Relaxed structures: NbSiC2

In NbSiC2, every Nb atom was replaced by Ta or W. Each began in the structure of NbSiC2, and the atoms and the lattice relaxed within its symmetry.

TaSiC2 (P3m1), relaxed in PBEsol:
{"group": "P3m1", "cell": {"a": 3.197, "c": 10.933}, "sites": [["C", "1a", 0, 0, 0.2522], ["C", "1b", "1/3", "2/3", 0.7502], ["C", "1c", "2/3", "1/3", 0.0253], ["C", "1c", "2/3", "1/3", 0.4786], ["Si", "1a", 0, 0, 0.429], ["Si", "1c", "2/3", "1/3", 0.2002], ["Ta", "1b", "1/3", "2/3", 0.9404], ["Ta", "1c", "2/3", "1/3", 0.6761]]}
